Trigonal TiReS3Te from first principles

TiReS3Te was modelled from MoReS3Te (P3m1; itself made from MoS2 by substitution) by replacing Mo by V, then replacing V by Ti.

How was it computed?
VASP relaxed the cell in PBE+D3(BJ), with PBE PAW potentials (S, Ti_sv, Te, Re), a 500 eV cutoff, Gaussian smearing of 0.1 eV. That geometry also served for r2SCAN (VASP).

Computing times, on virtual CPUs of a shared server
Method | k-points | One run
PBE+D3(BJ) (VASP) | 12×12×3 | 1.8 min on 2 CPUs
r2SCAN (VASP) | 12×12×3 | 11 min on 1 CPU
One run is the wall time to compute the 6-atom cell from scratch, at fixed geometry with those k-points, plus any analysis of its bands, orbitals and charges, which differs between methods.

A machine-learned potential finds that this structure, once disturbed, distorts and gains at least 26 meV per atom. The density of states is a broadened average over interpolated bands, and can be 20% or more from the value at the Fermi level itself. The formation energy's elemental references include the S8 molecule.

Where are the atoms?
Trigonal, P3m1 (No. 156), with a = 3.342 Å, c = 12.192 Å
S 1b (1/3, 2/3, 0.6110), 1a (0, 0, 0.3763), 1a (0, 0, 0.1410)
Ti 1a (0, 0, 0.7245)
Te 1b (1/3, 2/3, 0.8884)
Re 1b (1/3, 2/3, 0.2588)

What does the calculation predict?
Property | Method and value
Formation energy (eV/atom) | PBE+D3(BJ) gives −0.642
Volume per atom (Å³) | PBE+D3(BJ) gives 19.66
Density of states at E_F (states/eV per atom) | PBE+D3(BJ) gives 0.81, r2SCAN gives 0.68

It has no band gap in PBE+D3(BJ), and the states at the Fermi level are mainly Ti d and Re d.